Relaxed structures: CoSi2

In CoSi2, one Si atom in 16 was replaced by Ga, Ge or Bi. All runs used one cell of 24 atoms, in which the atoms and the lattice relaxed.

Ga substituting for Si in CoSi2 (Fm-3m), 1 in 16, relaxed in PBE:
{"group": "F-43m", "cell": {"a": 10.762}, "sites": [["Co", "16e", 0.122, 0.122, 0.622], ["Co", "16e", 0.1248, 0.1248, 0.1248], ["Ga", "4d", 0.25, 0.25, 0.75], ["Si", "4a", 0, 0, 0], ["Si", "4b", 0, 0, 0.5], ["Si", "4c", 0.25, 0.25, 0.25], ["Si", "24f", 0, 0, 0.2496], ["Si", "24g", 0.0009, 0.25, 0.25]]}

Ga substituting for Si in CoSi2 (Fm-3m), 1 in 16, relaxed in r2SCAN+SOC:
{"group": "F-43m", "cell": {"a": 10.669}, "sites": [["Co", "16e", 0.1222, 0.1222, 0.3778], ["Co", "16e", 0.1248, 0.1248, 0.8752], ["Ga", "4c", 0.25, 0.25, 0.25], ["Si", "4a", 0, 0, 0], ["Si", "4b", 0, 0, 0.5], ["Si", "4d", 0.25, 0.25, 0.75], ["Si", "24f", 0, 0, 0.2496], ["Si", "24g", 0.001, 0.25, 0.75]]}

Ge substituting for Si in CoSi2 (Fm-3m), 1 in 16, relaxed in PBE:
{"group": "F-43m", "cell": {"a": 10.755}, "sites": [["Co", "16e", 0.1234, 0.1234, 0.6234], ["Co", "16e", 0.1248, 0.1248, 0.1248], ["Ge", "4d", 0.25, 0.25, 0.75], ["Si", "4a", 0, 0, 0], ["Si", "4b", 0, 0, 0.5], ["Si", "4c", 0.25, 0.25, 0.25], ["Si", "24f", 0, 0, 0.2499], ["Si", "24g", 0.0024, 0.25, 0.25]]}

Ge substituting for Si in CoSi2 (Fm-3m), 1 in 16, relaxed in r2SCAN+SOC:
{"group": "F-43m", "cell": {"a": 10.663}, "sites": [["Co", "16e", 0.1235, 0.1235, 0.3765], ["Co", "16e", 0.1248, 0.1248, 0.8752], ["Ge", "4c", 0.25, 0.25, 0.25], ["Si", "4a", 0, 0, 0], ["Si", "4b", 0, 0, 0.5], ["Si", "4d", 0.25, 0.25, 0.75], ["Si", "24f", 0, 0, 0.25], ["Si", "24g", 0.0023, 0.25, 0.75]]}

Bi substituting for Si in CoSi2 (Fm-3m), 1 in 16, relaxed in PBE:
{"group": "F-43m", "cell": {"a": 10.899}, "sites": [["Bi", "4a", 0, 0, 0], ["Co", "16e", 0.1258, 0.1258, 0.3742], ["Co", "16e", 0.1315, 0.1315, 0.8685], ["Si", "4b", 0, 0, 0.5], ["Si", "4c", 0.25, 0.25, 0.25], ["Si", "4d", 0.25, 0.25, 0.75], ["Si", "24f", 0, 0, 0.2606], ["Si", "24g", 0.0005, 0.25, 0.25]]}

Bi substituting for Si in CoSi2 (Fm-3m), 1 in 16, relaxed in r2SCAN+SOC:
{"group": "F-43m", "cell": {"a": 10.799}, "sites": [["Bi", "4c", 0.25, 0.25, 0.25], ["Co", "16e", 0.119, 0.119, 0.381], ["Co", "16e", 0.1243, 0.1243, 0.8757], ["Si", "4a", 0, 0, 0], ["Si", "4b", 0, 0, 0.5], ["Si", "4d", 0.25, 0.25, 0.75], ["Si", "24f", 0, 0, 0.2495], ["Si", "24g", 0.0107, 0.25, 0.75]]}
